Relaxed structures: Cu2Sn3Pb

In Cu2Sn3Pb, every Cu atom was replaced by Co, Pd, Ag or Au. Each began in the structure of Cu2Sn3Pb, and the atoms and the lattice relaxed within its symmetry.

Cu2Sn3Pb (Pn-3m), relaxed in HSE06 (our DFT code):
{"group": "Pn-3m", "origin": 2, "cell": {"a": 6.53}, "sites": [["Cu", "4c", 0, 0, 0.5], ["Pb", "2a", 0.25, 0.25, 0.25], ["Sn", "6d", 0.25, 0.25, 0.75]]}

Cu2Sn3Pb (Pn-3m), relaxed in LDA (SIESTA):
{"group": "Pn-3m", "origin": 2, "cell": {"a": 6.402}, "sites": [["Cu", "4c", 0, 0, 0.5], ["Pb", "2a", 0.25, 0.25, 0.25], ["Sn", "6d", 0.25, 0.25, 0.75]]}

Co2Sn3Pb (Pn-3m), relaxed in PBEsol (our DFT code):
{"group": "Pn-3m", "origin": 2, "cell": {"a": 6.191}, "sites": [["Co", "4c", 0, 0, 0.5], ["Pb", "2a", 0.25, 0.25, 0.25], ["Sn", "6d", 0.25, 0.25, 0.75]]}

Pd2Sn3Pb (Pn-3m), relaxed in PBEsol (our DFT code):
{"group": "Pn-3m", "origin": 2, "cell": {"a": 6.519}, "sites": [["Pb", "2a", 0.25, 0.25, 0.25], ["Pd", "4c", 0, 0, 0.5], ["Sn", "6d", 0.25, 0.25, 0.75]]}

Ag2Sn3Pb (Pn-3m), relaxed in PBEsol (our DFT code):
{"group": "Pn-3m", "origin": 2, "cell": {"a": 6.741}, "sites": [["Ag", "4c", 0, 0, 0.5], ["Pb", "2a", 0.25, 0.25, 0.25], ["Sn", "6d", 0.25, 0.25, 0.75]]}

Au2Sn3Pb (Pn-3m), relaxed in PBEsol (our DFT code):
{"group": "Pn-3m", "origin": 2, "cell": {"a": 6.735}, "sites": [["Au", "4c", 0, 0, 0.5], ["Pb", "2a", 0.25, 0.25, 0.25], ["Sn", "6d", 0.25, 0.25, 0.75]]}

Au2Sn3Pb (Pn-3m), relaxed in HSE06 (our DFT code):
{"group": "Pn-3m", "origin": 2, "cell": {"a": 6.783}, "sites": [["Au", "4c", 0, 0, 0.5], ["Pb", "2a", 0.25, 0.25, 0.25], ["Sn", "6d", 0.25, 0.25, 0.75]]}

Au2Sn3Pb (Pn-3m), relaxed in HISS (our DFT code):
{"group": "Pn-3m", "origin": 2, "cell": {"a": 6.758}, "sites": [["Au", "4c", 0, 0, 0.5], ["Pb", "2a", 0.25, 0.25, 0.25], ["Sn", "6d", 0.25, 0.25, 0.75]]}

Au2Sn3Pb (Pn-3m), relaxed in LDA (SIESTA):
{"group": "Pn-3m", "origin": 2, "cell": {"a": 6.689}, "sites": [["Au", "4c", 0, 0, 0.5], ["Pb", "2a", 0.25, 0.25, 0.25], ["Sn", "6d", 0.25, 0.25, 0.75]]}

Ag2Sn3Pb (Pn-3m), held on the lattice of Cu2Sn3Pb, relaxed in r2SCAN (our DFT code):
{"group": "Pn-3m", "origin": 2, "cell": {"a": 6.498}, "sites": [["Ag", "4c", 0, 0, 0.5], ["Pb", "2a", 0.25, 0.25, 0.25], ["Sn", "6d", 0.25, 0.25, 0.75]]}

Ag2Sn3Pb (Pn-3m), held on the lattice of Cu2Sn3Pb, relaxed in PBEsol (our DFT code):
{"group": "Pn-3m", "origin": 2, "cell": {"a": 6.458}, "sites": [["Ag", "4c", 0, 0, 0.5], ["Pb", "2a", 0.25, 0.25, 0.25], ["Sn", "6d", 0.25, 0.25, 0.75]]}
